Relaxed structures: GeSb3

In GeSb3, every Ge atom was replaced by As or Bi. Each began in the structure of GeSb3, and the atoms and the lattice relaxed within its symmetry.

GeSb3 (R-3m), relaxed in optB86b-vdW (VASP):
{"group": "R-3m", "cell": {"a": 8.33, "c": 11.362}, "sites": [["Ge", "6c", 0, 0, 0.2565], ["Sb", "18h", 0.0134, 0.5067, 0.27]]}

GeSb3 (R-3m), relaxed in SOGGA (VASP) (doubtful: it relaxed to a cell whose proportions differ from the given one's by over 8%):
{"group": "R-3m", "cell": {"a": 8.291, "c": 10.499}, "sites": [["Ge", "6c", 0, 0, 0.2485], ["Sb", "18h", 0.0083, 0.5041, 0.2597]]}

GeSb3 (R-3m), relaxed in r2SCAN+rVV10 (VASP):
{"group": "R-3m", "cell": {"a": 8.28, "c": 11.414}, "sites": [["Ge", "6c", 0, 0, 0.2636], ["Sb", "18h", 0.0124, 0.5062, 0.2707]]}

GeSb3 (R-3m), relaxed in HSE06 (our DFT code):
{"group": "R-3m", "cell": {"a": 8.267, "c": 11.497}, "sites": [["Ge", "6c", 0, 0, 0.2647], ["Sb", "18h", 0.0114, 0.5057, 0.2718]]}

GeSb3 (R-3m), relaxed in HISS (our DFT code):
{"group": "R-3m", "cell": {"a": 8.234, "c": 11.691}, "sites": [["Ge", "6c", 0, 0, 0.2694], ["Sb", "18h", 0.0113, 0.5056, 0.2737]]}

GeSb3 (R-3m), relaxed in optB88-vdW (CP2K):
{"group": "R-3m", "cell": {"a": 8.482, "c": 12.029}, "sites": [["Ge", "6c", 0, 0, 0.2664], ["Sb", "18h", 0.0115, 0.5058, 0.2739]]}

Sb3As (R-3m), relaxed in r2SCAN (our DFT code) (doubtful):
{"group": "R-3m", "cell": {"a": 8.371, "c": 11.88}, "sites": [["As", "6c", 0, 0, 0.2855], ["Sb", "18h", 0.0082, 0.5041, 0.2681]]}

Sb3As (R-3m), relaxed in optB86b-vdW (VASP):
{"group": "R-3m", "cell": {"a": 8.459, "c": 11.272}, "sites": [["As", "6c", 0, 0, 0.2749], ["Sb", "18h", 0.009, 0.5045, 0.2662]]}

Sb3As (R-3m), relaxed in SOGGA (VASP) (doubtful: it relaxed to a cell whose proportions differ from the given one's by over 8%):
{"group": "R-3m", "cell": {"a": 8.354, "c": 10.827}, "sites": [["As", "6c", 0, 0, 0.2699], ["Sb", "18h", 0.0091, 0.5045, 0.2644]]}

Sb3As (R-3m), relaxed in r2SCAN+rVV10 (VASP):
{"group": "R-3m", "cell": {"a": 8.396, "c": 11.422}, "sites": [["As", "6c", 0, 0, 0.28], ["Sb", "18h", 0.0088, 0.5044, 0.2667]]}

Sb3As (R-3m), relaxed in HSE06 (our DFT code):
{"group": "R-3m", "cell": {"a": 8.338, "c": 11.727}, "sites": [["As", "6c", 0, 0, 0.2837], ["Sb", "18h", 0.0083, 0.5041, 0.268]]}

Sb3As (R-3m), relaxed in optB88-vdW (CP2K):
{"group": "R-3m", "cell": {"a": 8.525, "c": 12.153}, "sites": [["As", "6c", 0, 0, 0.2819], ["Sb", "18h", 0.0088, 0.5044, 0.2696]]}

BiSb3 (R-3m), relaxed in r2SCAN (our DFT code):
{"group": "R-3m", "cell": {"a": 8.776, "c": 12.01}, "sites": [["Bi", "6c", 0, 0, 0.2673], ["Sb", "18h", 0.0062, 0.5031, 0.7293]]}

BiSb3 (R-3m), relaxed in optB86b-vdW (VASP):
{"group": "R-3m", "cell": {"a": 8.817, "c": 11.574}, "sites": [["Bi", "6c", 0, 0, 0.2646], ["Sb", "18h", 0.0051, 0.5025, 0.7333]]}

BiSb3 (R-3m), relaxed in SOGGA (VASP):
{"group": "R-3m", "cell": {"a": 8.712, "c": 11.174}, "sites": [["Bi", "6c", 0, 0, 0.2622], ["Sb", "18h", 0.004, 0.502, 0.7356]]}

BiSb3 (R-3m), relaxed in r2SCAN+rVV10 (VASP):
{"group": "R-3m", "cell": {"a": 8.768, "c": 11.685}, "sites": [["Bi", "6c", 0, 0, 0.2655], ["Sb", "18h", 0.0052, 0.5026, 0.7315]]}

BiSb3 (R-3m), relaxed in HSE06 (our DFT code):
{"group": "R-3m", "cell": {"a": 8.731, "c": 11.896}, "sites": [["Bi", "6c", 0, 0, 0.2673], ["Sb", "18h", 0.0061, 0.503, 0.7298]]}

BiSb3 (R-3m), relaxed in HISS (our DFT code):
{"group": "R-3m", "cell": {"a": 8.681, "c": 12.087}, "sites": [["Bi", "6c", 0, 0, 0.2689], ["Sb", "18h", 0.0065, 0.5032, 0.7281]]}

BiSb3 (R-3m), relaxed in optB88-vdW (CP2K):
{"group": "R-3m", "cell": {"a": 8.929, "c": 12.327}, "sites": [["Bi", "6c", 0, 0, 0.2683], ["Sb", "18h", 0.0059, 0.5029, 0.7291]]}
